Relaxed structures: AlGaP2

In AlGaP2, every P atom was replaced by N, As or Sb. Each began in the structure of AlGaP2, and the atoms and the lattice relaxed within its symmetry.

AlGaAs2 (P-4m2), held on the lattice of AlGaP2, relaxed in PBE (VASP):
{"group": "P-4m2", "cell": {"a": 3.896, "c": 5.502}, "sites": [["Al", "1c", 0.5, 0.5, 0.5], ["As", "2g", 0, 0.5, 0.2512], ["Ga", "1a", 0, 0, 0]]}
